KNi2ZnF7 (Imma)

The starting structure is that of NaCdZn2F7 (Imma), with Zn replaced by Ni, Cd replaced by Zn, and Na replaced by K.

VASP relaxed the atoms and the lattice in PBE+U, with PBE PAW potentials (F, K_sv, Ni_pv, Zn), a 520 eV cutoff, Gaussian smearing of 0.05 eV, U = 6.2 eV on Ni d and 4×4×4 k-points along the computed cell's own vectors. r2SCAN was run once at that geometry, with no U, from the same starting spins. The spins are collinear and spin–orbit coupling is left out, so no moment has an orbital part. An atom's moment is the part within a sphere round it, so the atoms' moments needn't add up to the cell's. In a test, such moments on V to Ni lay typically 0.2 to 0.4 μB from measured ordered moments. In a test, a search of spin orders like the one below ended with antiparallel spins for three in four known antiferromagnets, and with parallel ones for seven in eight ferromagnets.

Computing times, on virtual CPUs of a shared server
Method | k-points | Work | Runs | Total CPU time
PBE+U (VASP) | 4×4×4 | 1 cell of 22 atoms, relaxed | 6 | 7.8 h
r2SCAN (VASP) | 4×4×4 | 1 cell of 22 atoms, fixed geometry | 1 | 4.2 h
A total includes any relaxation, mostly from another method's geometry, and further runs for band edges, spin states, other properties or references, whose cells and meshes can differ.

A machine-learned potential finds that the relaxed structure, once disturbed, distorts and gains about 13 meV per atom or more. The PBE+U formation energy is against the pure elements, each relaxed by the same method but with no U on Ni. It includes the fitted corrections of Wang et al. (2021) that the Materials Project uses: −0.462 eV for each F and −2.541 eV for each Ni. In a test on known compounds, such values lay typically 0.05 eV per atom from measured enthalpies, and over 0.18 in one case of ten. It doesn't show whether the crystal is stable against other compounds.

Property | Method and value
Net spin moment of the 22-atom cell | PBE+U gives 0.00 μB, r2SCAN gives 0.00 μB
Formation energy | PBE+U gives −2.499 eV/atom
Volume | PBE+U gives 12.88 Å³ per atom

In PBE+U the state given has antiparallel spins that cancel, and a gap at the computed k-points. Its spins started with sizes of 3 μB on Ni. The crystal was first relaxed from a start with parallel spins, and two other patterns of signs were then tried at that geometry. The lower lay 8 meV per atom of Ni below the first state, so it was relaxed in its turn and is the one given. The first had parallel spins, with a net moment of 8.00 μB for this cell. So small a difference leaves the true order open. The relaxation kept the symmetry of the atoms and their starting spins. Any distortions of under 0.02 Å were then averaged out.

The crystal is orthorhombic (Imma). Its 22-atom cell in extended XYZ format, in Å:
22
Lattice="-3.5574 3.6968 5.3882 3.5574 -3.6968 5.3882 3.5574 3.6968 -5.3882" pbc="T T T"
F 1.624 3.321 4.153
F 1.934 4.072 -1.235
F 0 1.848 6.119
F 0 1.848 2.047
F -1.624 3.321 4.153
F 1.624 0.375 4.153
F 1.934 0.375 1.235
F 1.624 -0.375 6.623
F 3.557 1.848 -0.731
F 3.557 1.848 3.341
F 5.181 0.375 1.235
F 1.934 3.321 1.235
F 3.557 -1.848 4.642
F 0 5.545 0.746
K 1.779 1.848 -2.694
K 1.779 -1.848 2.694
Ni 1.779 1.848 2.694
Ni -1.779 1.848 2.694
Ni 0 0 5.388
Ni 3.557 0 0
Zn 0 0 0
Zn 0 3.697 0

Spin moments in μB, in the same order of atoms:
PBE+U: 0.00 0.00 0.00 0.00 −0.04 0.04 0.00 0.00 0.00 0.00 −0.04 0.04 0.00 0.00 0.00 0.00 1.83 −1.83 1.84 −1.84 0.00 0.00
r2SCAN: 0.00 0.00 0.00 0.00 −0.07 0.07 0.00 0.00 0.00 0.00 −0.07 0.07 0.00 0.00 0.00 0.00 1.75 −1.75 1.76 −1.76 0.00 0.00